Relaxed structures: Pt3Ag2

The amount of Cd in Pt3Ag2 was varied, by putting it in place of one Ag atom in cells of 30, 20 and 10 atoms. In each cell the atoms and the lattice relaxed.

Cd substituting for Ag in Pt3Ag2 (C2/m), 8.33% Cd, relaxed in r2SCAN (VASP):
30
Lattice="-0.0632 6.0125 4.5693 -0.0632 -6.0125 4.5693 8.7744 0 -0.1262" pbc="T T T"
Pt 1.755 0 0.83
Cd 7.873 0 1.733
Ag 3.482 -2.007 1.798
Ag 3.482 2.007 1.798
Ag 5.21 0 2.648
Ag 0.858 -2.024 2.714
Ag 0.858 2.024 2.714
Pt 6.954 -2.003 3.622
Pt 6.954 2.003 3.622
Pt 2.577 -4.014 3.689
Pt 2.563 0 3.683
Pt 2.577 4.014 3.689
Pt 4.318 -2.002 4.504
Pt 4.318 2.002 4.504
Pt -0.061 -4.003 4.574
Pt -0.061 0 4.566
Pt -0.061 4.003 4.574
Pt 6.074 -4.012 5.324
Pt 6.075 0 5.323
Pt 6.074 4.012 5.324
Pt 1.693 -2.001 5.398
Pt 1.693 2.001 5.398
Ag 7.802 -2.004 6.305
Ag 7.802 2.004 6.305
Ag 3.419 0 6.369
Ag 5.167 -2.008 7.208
Ag 5.167 2.008 7.208
Ag 0.781 0 7.282
Pt 6.889 0 8.168
Pt 4.266 0 9.071

Cd substituting for Ag in Pt3Ag2 (C2/m), 8.33% Cd, relaxed in PBEsol (VASP):
30
Lattice="-0.0579 5.9657 4.5045 -0.0579 -5.9657 4.5045 8.7147 0 -0.1151" pbc="T T T"
Pt 1.753 0 0.829
Cd 7.824 0 1.716
Ag 3.463 -1.991 1.772
Ag 3.463 1.991 1.772
Ag 5.177 0 2.62
Ag 0.851 -2.005 2.681
Ag 0.851 2.005 2.681
Pt 2.558 -3.981 3.624
Pt 6.905 -1.99 3.567
Pt 2.545 0 3.621
Pt 6.905 1.99 3.567
Pt 2.558 3.981 3.624
Pt 4.293 -1.986 4.444
Pt 4.293 1.986 4.444
Pt -0.055 -3.971 4.506
Pt -0.056 0 4.509
Pt -0.055 3.971 4.506
Pt 6.041 -3.979 5.267
Pt 1.692 -1.986 5.338
Pt 6.044 0 5.268
Pt 1.692 1.986 5.338
Pt 6.041 3.979 5.267
Ag 7.759 -1.991 6.221
Ag 7.759 1.991 6.221
Ag 3.405 0 6.278
Ag 5.136 -1.992 7.115
Ag 5.136 1.992 7.115
Ag 0.78 0 7.185
Pt 6.846 0 8.044
Pt 4.248 0 8.947

Cd substituting for Ag in Pt3Ag2 (C2/m), 12.5% Cd, relaxed in r2SCAN (VASP):
20
Lattice="4.3048 4.0277 4.4958 4.3048 -4.0277 4.4958 4.4493 -4.0277 -4.6396" pbc="T T T"
Ag 5.296 -1.99 -1.93
Pt 6.997 -4.028 -0.967
Pt 2.626 -2.009 -0.893
Pt 4.379 0 -0.069
Pt 6.124 -2.018 0.747
Pt 1.747 0 0.839
Ag 7.843 -4.028 1.717
Cd 7.85 0 1.72
Ag 3.472 -2.018 1.787
Ag 5.213 -4.028 2.642
Ag 9.601 -2.038 2.565
Ag 5.194 0 2.634
Pt 11.315 -4.028 3.525
Pt 6.931 -2.019 3.603
Pt 8.68 0 4.416
Pt 4.305 -2.007 4.497
Pt 4.305 2.006 4.497
Pt 10.429 -2.01 5.243
Pt 6.058 0 5.303
Ag 7.777 -2.009 6.283

Cd substituting for Ag in Pt3Ag2 (C2/m), 12.5% Cd, relaxed in PBEsol (VASP):
20
Lattice="4.2801 3.9957 4.4424 4.2801 -3.9957 4.4424 4.4106 -3.9957 -4.5719" pbc="T T T"
Ag 5.251 -1.977 -1.896
Pt 6.942 -3.996 -0.955
Pt 2.601 -1.991 -0.885
Pt 4.349 0 -0.063
Pt 6.084 -2.004 0.756
Pt 1.742 0 0.838
Ag 7.791 -3.996 1.703
Cd 7.798 0 1.706
Ag 3.452 -2 1.767
Ag 9.531 -2.018 2.547
Ag 5.176 -3.996 2.617
Ag 5.162 0 2.61
Pt 11.232 -3.996 3.477
Pt 6.882 -2.005 3.557
Pt 4.281 -1.989 4.441
Pt 8.623 0 4.376
Pt 4.281 1.989 4.441
Pt 10.364 -1.992 5.198
Pt 6.026 0 5.255
Ag 7.732 -1.996 6.209

Cd substituting for Ag in Pt3Ag2 (C2/m), 25% Cd, relaxed in r2SCAN (VASP):
10
Lattice="-4.3902 -2.0202 0.0591 0.0598 2.0188 -4.5646 4.3895 -6.059 -0.0609" pbc="T T T"
Pt 0.054 -0.006 -4.561
Pt 1.826 -2.017 -3.737
Pt -2.583 -0.006 -3.675
Cd 3.549 -4.042 -2.777
Ag -0.845 -2.018 -2.708
Ag 0.9 -4.014 -1.847
Ag -3.478 -2.046 -1.79
Pt 2.619 -6.059 -0.912
Pt -1.753 -4.041 -0.819
Pt 0.007 -6.053 -0.006

Cd substituting for Ag in Pt3Ag2 (C2/m), 25% Cd, relaxed in PBEsol (VASP):
10
Lattice="-4.3592 -2.003 0.0535 0.0542 2.0018 -4.5108 4.3593 -6.0091 -0.0557" pbc="T T T"
Pt 0.049 -0.008 -4.51
Pt 1.811 -1.998 -3.683
Pt -2.564 -0.009 -3.63
Cd 3.524 -4.009 -2.739
Ag -0.84 -2.002 -2.68
Ag 0.892 -3.983 -1.823
Ag -3.46 -2.026 -1.772
Pt 2.597 -6.011 -0.904
Pt -1.747 -4.005 -0.822
Pt 0.009 -6.001 -0.003
